Tetragonal TiWAl from first principles

The starting structure is that of Ti (Fm-3m), with 1/3 of the Ti replaced by W and 1/3 of the Ti replaced by Al in one ordered arrangement.

Structure relaxed by PBEsol in our DFT code. Relaxed separately: the hybrid HSE06 (our DFT code).

Computing times, on virtual CPUs of a shared AMD EPYC server
Method | k-points | One run
PBEsol (our DFT code) | 12×12×12 | 26 s on 1 CPU
r2SCAN (our DFT code) | 12×12×12 | 38 s on 1 CPU
MS0 (VASP) | 12×12×12 | not given
HSE06 (our DFT code) | 10×10×10 | 32 s on 4 CPUs
RPA@r2SCAN (VASP) | n/a | not given
PBEsol+DMFT (w2dynamics) | 20×20×20 | not given
One run is the wall time to compute the 3-atom cell from scratch, at fixed geometry with those k-points, plus any analysis of its bands, orbitals and charges, which differs between methods. The RPA's time for a cell covers about twenty starts of its program, on the primitive cell and several k-meshes, which count as one run. DMFT's k-points and times are for primitive cells, which can have fewer atoms, and one run covers its bands and all the iterations of its loop.

The plasma energy is the unscreened one, from the bands' slopes on the Fermi surface, which was sampled on a fine grid of its own, and not on the k-mesh. It is not the plasmon's energy, which is shifted by transitions between bands. Among metals that have been measured, Drude fits to optical data mostly come within 10% of such values for simple and noble metals. They are up to about 40% lower for transition metals and their compounds, and lower still for strongly correlated ones. The mean over directions is a root mean square, and can be far from the value in any one direction: here the values in the basal plane and along c differ by a factor of up to 1.7. Spin-orbit coupling can matter with W: in tests on metals with 5d elements, it lowered the plasma energy by 5% typically and 17% at most. The product ρλ of resistivity and mean free path follows from the Fermi surface alone, which was sampled on a fine grid of its own, and not on the k-mesh. It assumes one mean free path λ for all electrons, and gives neither ρ nor λ by itself. The smaller it is, the less resistivity a thin film's or wire's surfaces add. As a guide to real films it is rough: among metals that have been measured, fits to resistivity against thickness match it for some, and are larger for most, at times tenfold. The mean over directions is a harmonic one, and can be far from the value in any one direction: here the values in the basal plane and along c differ by a factor of up to 2.6. Spin-orbit coupling can matter with W: in tests on W and Pt, it raised ρλ by 10 to 25%. HSE06 tends to make a metal's bands too wide and its moments too large, so a GGA is often nearer to measurement.

The crystal is tetragonal (I4mm). Its primitive cell in fractional coordinates:
a, b, c = 3.277, 3.277, 4.926 Å; α, β, γ = 109.43°, 109.43°, 90°
Al 0.3366 0.3366 0.6733
Ti 0.659 0.659 0.3179
W 0.0044 0.0044 0.0088

Formation energy (eV/atom): PBEsol gives −0.131, HSE06 gives −0.134
Volume per atom (Å³): PBEsol gives 15.56, HSE06 gives 15.75
Drude plasma energy (mean over directions), in eV: PBEsol gives 3.41
Resistivity times mean free path, ρλ (mean over directions), in 10⁻¹⁶ Ω m²: PBEsol gives 11.3

It has no band gap in PBEsol, and the states at the Fermi level are mainly W d and Ti d. It has none in HSE06 either. Local-orbital vdW-DF2 in the program SIESTA disagrees on the volume per atom, giving 16.89 Å³. Dynamical mean-field theory (PBEsol+DMFT in w2dynamics; U = 3.7 eV and J = 0.57 eV on Ti d) describes the paramagnet at 600 K. Such results depend on U and J. The paramagnet is a Fermi liquid. It has a mass enhancement of 1.1 and no large unscreened d moment.

At 0 K, PBEsol in the program GPAW finds no imaginary vibration at the zone centre, though optB88-vdW in the program VASP finds almost no stiffness against one strain. The RPA's numerical error is about 5 meV per atom in a crystal with a clear gap and 15 in one without, or at times three times that, so it doesn't resolve smaller differences. In RPA@r2SCAN (VASP), at the PBEsol geometry and so with some strain energy, this crystal's formation energy from the elements is −0.101 eV/atom.